Relaxed structures: ZrSnS4

Sheets with different numbers of (100) layers were taken from layered ZrSnS4, stacked as in the bulk. Indices refer to the conventional cell of the ordered crystal (P2/m). On the hexagonal axes of the simpler crystal in which Zr and Sn aren't told apart, (100) is of the type {0001}. Each sheet stands free in vacuum, and its atoms and in-plane lattice relaxed.

ZrSnS4 (P2/m), relaxed in PBE+D3(BJ) (VASP):
{"group": "P2/m", "cell": {"a": 5.721, "b": 3.642, "c": 6.411, "beta": 91.96}, "sites": [["S", "2m", 0.256, 0, 0.6711], ["S", "2n", 0.2579, 0.5, 0.1667], ["Sn", "1f", 0, 0.5, 0.5], ["Zr", "1a", 0, 0, 0]]}

A sheet of ZrSnS4 (P2/m), 1 layer, relaxed in PBE+D3(BJ) (VASP):
6
Lattice="3.6457 0 0 0 6.3956 0 0 0 15.9518" pbc="T T F"
S 1.823 1.019 6.499
S 0 4.232 6.501
Zr 0 0 7.976
Sn 1.823 3.198 7.976
S 0 2.163 9.451
S 1.823 5.376 9.453

A sheet of ZrSnS4 (P2/m), 2 layers, relaxed in PBE+D3(BJ) (VASP):
12
Lattice="3.6429 0 0 0 6.3935 0 0 0 21.6811" pbc="T T F"
S 1.821 1.013 6.469
S 0 4.256 6.466
Sn 1.821 3.195 7.914
Zr 0 0.018 7.974
S 0 2.187 9.408
S 1.821 5.378 9.427
S 1.821 1.214 12.254
S 0 4.406 12.273
Zr 0 0.181 13.707
Sn 1.821 3.397 13.767
S 0 2.336 15.215
S 1.821 5.579 15.213

A sheet of ZrSnS4 (P2/m), 3 layers, relaxed in PBE+D3(BJ) (VASP):
18
Lattice="3.6418 0 0 0 6.3937 0 0 0 27.4104" pbc="T T F"
S 1.821 1.03 6.441
S 0 4.275 6.439
Zr 0 0.035 7.949
Sn 1.821 3.211 7.885
S 0 2.204 9.381
S 1.821 5.395 9.4
S 1.821 1.21 12.225
S 0 4.432 12.238
Zr 0 0.199 13.705
Sn 1.821 3.395 13.705
S 0 2.359 15.172
S 1.821 5.581 15.186
S 1.821 1.395 18.01
S 0 4.587 18.029
Zr 0 0.362 19.462
Sn 1.821 3.58 19.525
S 0 2.516 20.972
S 1.821 5.761 20.969
